Relaxed structures: Ti2CoCu3Al2

In Ti2CoCu3Al2, one Al atom in 8 (5-fold site) was replaced by Zn, Ga or Hg. All runs used one cell of 32 atoms, in which the atoms and the lattice relaxed.

Zn substituting for Al (5-fold site) in Ti2CoCu3Al2 (Pm), 1 in 8, relaxed in r2SCAN (doubtful: the result may have an error that comes from the set-up or the analysis):
32
Lattice="-5.6117 0 5.7825 5.6616 0 5.8286 5.6367 6.5293 0.023" pbc="T T T"
Ti 3.591 3.284 1.465
Cu 6.228 6.494 1.483
Cu -0.644 1.634 2.906
Al 1.915 1.621 2.865
Zn 2.015 4.897 2.921
Cu 4.992 4.897 3.003
Al -1.873 0.03 4.36
Co 0.835 0.026 4.37
Al 3.77 0.034 4.391
Co 0.828 3.203 4.383
Al 3.764 3.234 4.384
Co 6.471 3.239 4.393
Ti -3.692 1.63 5.749
Ti 1.952 4.897 5.716
Cu -0.649 1.62 5.824
Ti 1.945 1.635 5.772
Cu 4.987 1.644 5.847
Cu -0.656 4.897 5.75
Cu 4.991 4.897 5.773
Ti 7.594 4.897 5.754
Cu 0.617 3.3 7.265
Ti 3.63 3.299 7.268
Cu 6.275 3.32 7.32
Ti 3.63 6.495 7.268
Cu 6.275 6.474 7.32
Ti 9.252 6.51 7.294
Cu -0.619 1.63 8.711
Al 1.94 1.643 8.671
Al 1.929 4.897 8.693
Cu 5.044 4.897 8.843
Co 0.853 0.061 10.189
Al 3.795 3.231 10.196

Zn substituting for Al (5-fold site) in Ti2CoCu3Al2 (Pm), 1 in 8, relaxed in PBEsol (doubtful: the result may have an error that comes from the set-up or the analysis):
32
Lattice="-5.5801 0 5.7371 5.6303 0 5.7834 5.6052 6.5359 0.0232" pbc="T T T"
Ti 3.561 3.285 1.454
Cu 6.193 6.507 1.46
Al 1.899 1.623 2.841
Cu -0.644 1.635 2.877
Zn 1.998 4.902 2.894
Cu 4.962 4.902 2.963
Al -1.855 0.024 4.33
Co 0.826 0.024 4.343
Al 3.759 0.029 4.361
Co 0.82 3.213 4.353
Al 3.75 3.244 4.353
Co 6.431 3.244 4.367
Ti -3.659 1.631 5.703
Ti 1.946 1.637 5.727
Cu -0.649 4.902 5.72
Ti 1.949 4.902 5.676
Cu 4.967 4.902 5.741
Ti 7.562 4.902 5.715
Cu -0.643 1.62 5.787
Cu 4.962 1.648 5.81
Cu 0.613 3.297 7.197
Ti 3.6 3.301 7.213
Ti 3.6 6.502 7.213
Ti 9.191 6.519 7.238
Cu 6.242 3.319 7.253
Cu 6.242 6.485 7.253
Cu -0.619 1.633 8.638
Al 1.924 1.645 8.601
Al 1.912 4.902 8.621
Cu 5.019 4.902 8.759
Co 0.845 0.055 10.113
Al 3.784 3.239 10.122

Zn substituting for Al (5-fold site) in Ti2CoCu3Al2 (Pm), 1 in 8, relaxed in HSE06 (doubtful: the result may have an error that comes from the set-up or the analysis):
32
Lattice="-5.6343 0 5.8154 5.7013 0 5.8781 5.6678 6.5135 0.0313" pbc="T T T"
Ti 3.608 3.28 1.471
Cu 6.259 6.481 1.503
Cu -0.654 1.635 2.926
Al 1.926 1.627 2.89
Zn 2.029 4.885 2.955
Cu 5.013 4.885 3.033
Al -1.875 0.034 4.39
Co 0.892 0.024 4.39
Al 3.802 0.038 4.431
Co 0.879 3.152 4.446
Al 3.793 3.223 4.421
Co 6.56 3.233 4.421
Ti 1.952 4.885 5.741
Ti -3.72 1.632 5.778
Ti 1.948 1.625 5.809
Cu -0.644 4.885 5.779
Cu 5.029 4.885 5.808
Ti 7.636 4.885 5.787
Cu -0.647 1.603 5.862
Cu 5.021 1.654 5.894
Cu 0.624 3.29 7.318
Ti 3.642 3.305 7.329
Ti 3.642 6.465 7.329
Ti 9.309 6.491 7.349
Cu 6.309 3.322 7.38
Cu 6.309 6.449 7.38
Al 1.96 1.63 8.737
Cu -0.621 1.622 8.773
Al 1.941 4.885 8.763
Cu 5.087 4.885 8.933
Co 0.913 0.105 10.293
Al 3.835 3.218 10.278

Ga substituting for Al (5-fold site) in Ti2CoCu3Al2 (Pm), 1 in 8, relaxed in r2SCAN (doubtful: the result may have an error that comes from the set-up or the analysis):
32
Lattice="-5.5999 0 5.7468 5.6768 0 5.8168 5.6384 6.5619 0.035" pbc="T T T"
Ti 3.584 3.282 1.486
Cu 6.236 6.543 1.498
Cu -0.64 1.637 2.932
Al 1.914 1.606 2.875
Ga 1.961 4.921 2.868
Cu 5.018 4.921 2.986
Co 0.854 3.283 4.326
Al -1.841 0.013 4.355
Al 3.797 3.268 4.39
Co 6.49 3.286 4.419
Co 6.49 6.556 4.419
Al 9.418 6.555 4.418
Ti -3.665 1.624 5.7
Ti 1.974 1.657 5.735
Ti 1.98 4.921 5.713
Cu 5.008 1.614 5.795
Cu -0.63 1.667 5.76
Cu -0.638 4.921 5.763
Cu 5.007 4.921 5.798
Ti 7.607 4.921 5.786
Cu 0.638 0.018 7.244
Cu 0.636 3.3 7.245
Ti 3.644 3.283 7.238
Ti 3.644 6.56 7.238
Cu 6.277 3.263 7.279
Ti 9.261 6.561 7.303
Cu -0.601 1.644 8.714
Al 1.953 1.675 8.657
Al 1.96 4.921 8.657
Cu 5.036 4.921 8.742
Co 6.53 6.56 10.143
Al 3.818 3.288 10.165

Ga substituting for Al (5-fold site) in Ti2CoCu3Al2 (Pm), 1 in 8, relaxed in PBEsol (doubtful: the result may have an error that comes from the set-up or the analysis):
32
Lattice="-5.5689 0 5.7026 5.6553 0 5.7819 5.6121 6.5611 0.0396" pbc="T T T"
Ti 3.562 3.282 1.48
Cu 6.209 6.548 1.48
Ga 1.946 4.921 2.847
Cu -0.638 1.636 2.906
Al 1.9 1.614 2.854
Cu 4.998 4.921 2.955
Al -1.82 0.006 4.328
Co 0.844 3.29 4.305
Al 3.792 3.275 4.368
Co 6.462 3.288 4.396
Co 6.462 6.553 4.396
Al 9.387 6.552 4.402
Ti -3.631 1.624 5.658
Cu -0.619 1.663 5.728
Ti 1.981 1.656 5.698
Cu -0.628 4.921 5.736
Ti 1.984 4.921 5.682
Cu 4.994 1.618 5.767
Cu 4.992 4.921 5.776
Ti 7.586 4.921 5.758
Ti -1.988 0.002 7.156
Cu 0.641 0.018 7.184
Cu 0.64 3.294 7.183
Ti 3.624 3.279 7.195
Cu 6.254 3.262 7.224
Ti 9.217 6.56 7.262
Cu -0.595 1.645 8.648
Al 1.943 1.667 8.596
Al 1.956 4.921 8.595
Cu 5.019 4.921 8.671
Al 3.818 3.29 10.104
Co 6.499 6.552 10.087

Ga substituting for Al (5-fold site) in Ti2CoCu3Al2 (Pm), 1 in 8, relaxed in HSE06 (doubtful: the result may have an error that comes from the set-up or the analysis):
32
Lattice="-5.5956 0 5.7397 5.7144 0 5.8506 5.655 6.5918 0.0554" pbc="T T T"
Ti 3.59 3.288 1.498
Cu 6.25 6.576 1.526
Al 1.919 1.623 2.894
Cu -0.644 1.65 2.941
Ga 1.991 4.944 2.898
Cu 5.029 4.944 3.008
Al -1.825 0.011 4.364
Co 0.919 3.285 4.354
Al 3.83 3.284 4.419
Co 6.577 3.303 4.442
Co 6.577 6.584 4.442
Al 9.462 6.586 4.467
Ti -3.672 1.628 5.685
Ti 1.983 1.667 5.741
Ti 1.992 4.944 5.726
Cu 5.046 1.629 5.819
Cu -0.609 1.667 5.764
Cu -0.618 4.944 5.763
Cu 5.044 4.944 5.817
Ti 7.635 4.944 5.813
Cu 0.657 0.011 7.258
Ti 3.649 0.008 7.293
Cu 0.654 3.312 7.265
Ti 3.66 3.302 7.275
Cu 6.312 3.285 7.314
Ti 3.66 6.585 7.275
Cu -0.584 1.646 8.736
Al 1.978 1.673 8.689
Al 1.989 4.944 8.695
Cu 5.084 4.944 8.794
Co 0.979 0.011 10.149
Al 3.866 3.302 10.207

Hg substituting for Al (5-fold site) in Ti2CoCu3Al2 (Pm), 1 in 8, relaxed in r2SCAN (doubtful: the result may have an error that comes from the set-up or the analysis):
32
Lattice="-5.648 0 5.8157 5.7003 0 5.8641 5.6741 6.5527 0.0242" pbc="T T T"
Ti 3.661 3.252 1.425
Cu 6.28 6.525 1.493
Cu -0.642 1.657 2.893
Al 1.912 1.67 2.882
Hg 2.11 4.915 2.977
Cu 5.057 4.915 3.015
Co 0.855 0.043 4.364
Al -1.826 0.058 4.406
Al 3.794 0.07 4.419
Al 3.848 3.218 4.43
Co 6.529 3.234 4.388
Co 0.748 3.137 4.494
Ti 7.651 4.915 5.742
Ti -3.715 1.63 5.782
Ti 1.959 1.646 5.806
Cu -0.668 4.915 5.78
Ti 1.956 4.915 5.77
Cu 5.028 4.915 5.799
Cu -0.646 1.592 5.891
Cu 5.028 1.685 5.915
Ti 3.687 0.024 7.265
Cu 0.632 3.304 7.309
Ti 3.628 3.323 7.325
Cu 6.283 3.342 7.319
Ti 3.628 6.506 7.325
Cu 6.283 6.487 7.319
Cu -0.616 1.62 8.732
Al 1.938 1.607 8.722
Al 1.932 4.915 8.741
Cu 5.04 4.915 8.917
Co 0.774 0.139 10.334
Al 3.82 3.207 10.258

Hg substituting for Al (5-fold site) in Ti2CoCu3Al2 (Pm), 1 in 8, relaxed in PBEsol (doubtful: the result may have an error that comes from the set-up or the analysis):
32
Lattice="-5.6252 0 5.7814 5.6731 0 5.8254 5.6492 6.5382 0.022" pbc="T T T"
Ti 3.634 3.244 1.414
Cu 6.25 6.515 1.471
Cu -0.644 1.654 2.869
Al 1.897 1.667 2.861
Hg 2.095 4.904 2.962
Cu 5.029 4.904 2.978
Co 0.842 0.043 4.345
Al -1.815 0.052 4.381
Al 3.782 0.062 4.393
Al 3.834 3.217 4.403
Co 6.491 3.226 4.367
Co 0.737 3.141 4.469
Ti -3.688 1.627 5.748
Ti 1.954 4.904 5.741
Ti 7.623 4.904 5.71
Ti 1.961 1.642 5.77
Cu -0.663 4.904 5.758
Cu 5.01 4.904 5.77
Cu -0.642 1.588 5.862
Cu 5.007 1.681 5.884
Ti 3.658 0.025 7.218
Cu 0.625 3.292 7.252
Ti 3.603 3.316 7.276
Cu 6.258 3.334 7.264
Ti 3.603 6.492 7.276
Cu 6.258 6.474 7.264
Cu -0.62 1.615 8.673
Al 1.921 1.602 8.664
Al 1.913 4.904 8.683
Cu 5.022 4.904 8.845
Al 3.806 3.207 10.196
Co 0.761 0.128 10.273
